Relaxed structures: GaN

In GaN, every Ga atom was replaced by B, Al or In. Each began in the structure of GaN, and the atoms and the lattice relaxed within its symmetry.

AlN (P63mc), held on the lattice of GaN, relaxed in LDA (VASP):
{"group": "P6_3mc", "cell": {"a": 3.156, "c": 5.144}, "sites": [["Al", "2b", "1/3", "2/3", 0.9981], ["N", "2b", "1/3", "2/3", 0.3769]]}
